Computed properties of TaWV2Ge2 (P4mm)

TaWV2Ge2 was derived from TaVGe (P4/nmm) by replacing 50% of the Ta by W in an ordered pattern.

The geometry is from r2SCAN (our DFT code, 500 eV cutoff) under symmetry constraints. Single-point runs followed with RPA@r2SCAN (VASP). Values from the hybrid HSE06 (our DFT code) follow a separate relaxation.

Computing times, on virtual CPUs of a shared AMD EPYC server
Method | k-points | One run
r2SCAN (our DFT code) | 10×10×5 | 63 s on 1 CPU
r2SCAN (VASP) | 10×10×5 | not given
SCAN (VASP) | 10×10×5 | not given
OFR2 (VASP) | 10×10×5 | not given
HSE06 (our DFT code) | 8×8×4 | 2.2 min on 2 CPUs
RPA@r2SCAN (VASP) | n/a | not given
PBEsol+DMFT (w2dynamics) | 14×14×8 | not given
One run is the wall time to compute the 6-atom cell from scratch, at fixed geometry with those k-points, plus any analysis of its bands, orbitals and charges, which differs between methods. The RPA's time for a cell covers about twenty starts of its program, on the primitive cell and several k-meshes, which count as one run. DMFT's k-points and times are for primitive cells, which can have fewer atoms, and one run covers its bands and all the iterations of its loop.

The RPA's numerical error is about 5 meV per atom in a crystal with a clear gap and 15 in one without, or at times three times that, so it doesn't resolve smaller differences. HSE06 tends to make a metal's bands too wide and its moments too large, so a GGA is often nearer to measurement. The density of states is a broadened average over interpolated bands, and can be 20% or more from the value at the Fermi level itself.

data_TaWV2Ge2
_symmetry_space_group_name_H-M 'P4mm'
_symmetry_Int_Tables_number 99
_cell_length_a 3.571
_cell_length_b 3.571
_cell_length_c 6.965
_cell_angle_alpha 90
_cell_angle_beta 90
_cell_angle_gamma 90
loop_
_atom_site_label
_atom_site_fract_x
_atom_site_fract_y
_atom_site_fract_z
V1 0 0.5 0.0002
Ge1 0.5 0.5 0.7388
Ge2 0 0 0.2601
W1 0.5 0.5 0.3608
Ta1 0 0 0.6398

At 0 K, r2SCAN finds no imaginary vibration at the zone centre, though PBEsol in our DFT code finds it unstable against strain.

Property | Method and value
Formation energy (eV/atom) | r2SCAN gives −0.199, HSE06 gives −0.280, RPA@r2SCAN gives −0.207
Volume per atom (Å³) | r2SCAN gives 14.80, HSE06 gives 14.70
Density of states at E_F (states/eV per atom) | r2SCAN gives 0.65, HSE06 gives 0.49
Highest phonon at Γ (cm⁻¹) | r2SCAN gives 333

It has no band gap in r2SCAN, and the states at the Fermi level are mainly V d and W d. It has none in HSE06 either. Local-orbital optB88-vdW in the program CP2K disagrees on the formation energy, giving −0.046 eV/atom. Dynamical mean-field theory (PBEsol+DMFT in w2dynamics; U = 4.9 eV and J = 0.64 eV on V d) describes the paramagnet at 600 K. Such results depend on U and J. The paramagnet is a Fermi liquid. It has a mass enhancement of 1.1 and no large unscreened d moment.